Computed properties of Ge2HfSnO6 (P4/mmm)

This crystal was modelled from Ge2HfTiO6 (P4/mmm; itself made from PbHfO3 by substitution) by replacing Ti by Sn.

Method
VASP relaxed the cell in PBE, with PBE PAW potentials (O, Ge_d, Sn_d, Hf_pv), a 520 eV cutoff, Gaussian smearing of 0.02 eV. That geometry also served for the hybrid HSE06 (VASP). A copy was also relaxed with the machine-learned potential MACE-MPA-0.

Computing times, on virtual CPUs of a shared server
Method | k-points | One run
PBE (VASP) | 6×6×3 | 91 s on 1 CPU
HSE06 (VASP) | 3×3×2 | 2.9 min on 2 CPUs
MACE-MPA-0 | n/a | under 1 s on 1 CPU
One run is the wall time to compute the 10-atom cell from scratch, at fixed geometry with those k-points, plus any analysis of its bands, orbitals and charges, which differs between methods.

A machine-learned potential finds that this structure, once disturbed, distorts and gains at least 308 meV per atom. The HSE06 k-mesh misses a band edge, which was reached by a step of 0.35 eV along the PBE bands.

Structure
The crystal is tetragonal (P4/mmm). Its primitive cell in extended XYZ format, in Å:
10
Lattice="4.0886 0 0 0 4.0886 0 0 0 8.1001" pbc="T T T"
O 2.044 2.044 6.06
O 0 2.044 0
O 2.044 0 0
O 2.044 2.044 2.04
O 0 2.044 4.05
O 2.044 0 4.05
Sn 2.044 2.044 4.05
Ge 0 0 6.049
Ge 0 0 2.051
Hf 2.044 2.044 0

Hf has 6 O at 2.04 Å; Sn has 6 O at 2.01 to 2.04 Å.

Properties
Band gap (eV): PBE gives 1.44, HSE06 gives 2.56
Formation energy (eV/atom): PBE gives −1.593, MACE-MPA-0 gives −1.727
Volume per atom (Å³): PBE gives 13.54, MACE-MPA-0 gives 13.58
Harmonic-mean electron mass (m_e): PBE gives 0.296

In PBE the gap is indirect; the valence edge is mainly O p; the conduction edge is mainly Ge p.

Stability
At 0 K, MACE-MPA-0 finds it unstable, with imaginary vibration at the zone centre (down to 241i cm⁻¹).